Relaxed structures: Ge2TiSnO6

In Ge2TiSnO6, one Ti atom in 4 was replaced by Nb or Hf. All runs used one cell of 40 atoms, in which the atoms and the lattice relaxed.

Nb substituting for Ti in Ge2TiSnO6 (R3m), 1 in 4, spin-polarized, relaxed in PBE (VASP):
{"group": "R3m", "cell": {"a": 11.396, "c": 14.514}, "sites": [["Ge", "3a", 0, 0, 0.3074], ["Ge", "3a", 0, 0, 0.8114], ["Ge", "9b", 0.0155, 0.5078, 0.3069], ["Ge", "9b", 0.1672, 0.3344, 0.1493], ["Nb", "3a", 0, 0, 0.0129], ["O", "9b", 0.0743, 0.1486, 0.9052], ["O", "9b", 0.0782, 0.1564, 0.4009], ["O", "9b", 0.1767, 0.0883, 0.0675], ["O", "9b", 0.1821, 0.091, 0.5736], ["O", "18c", 0.0097, 0.2533, 0.7339], ["O", "18c", 0.0175, 0.2591, 0.2402], ["Sn", "3a", 0, 0, 0.5095], ["Sn", "9b", 0.1667, 0.3334, 0.8446], ["Ti", "9b", 0.0025, 0.5012, 0.0138]]}

Hf substituting for Ti in Ge2TiSnO6 (R3m), 1 in 4, relaxed in PBE (VASP):
{"group": "R3m", "cell": {"a": 11.377, "c": 14.564}, "sites": [["Ge", "3a", 0, 0, 0.3082], ["Ge", "3a", 0, 0, 0.8087], ["Ge", "9b", 0.0098, 0.5049, 0.3088], ["Ge", "9b", 0.1671, 0.3341, 0.1493], ["Hf", "3a", 0, 0, 0.0104], ["O", "9b", 0.0754, 0.1508, 0.903], ["O", "9b", 0.0785, 0.157, 0.4009], ["O", "9b", 0.1822, 0.0911, 0.573], ["O", "9b", 0.186, 0.093, 0.0697], ["O", "18c", 0.0063, 0.2498, 0.7346], ["O", "18c", 0.0166, 0.2592, 0.2405], ["Sn", "3a", 0, 0, 0.5094], ["Sn", "9b", 0.1674, 0.3347, 0.8436], ["Ti", "9b", 0.001, 0.5005, 0.013]]}
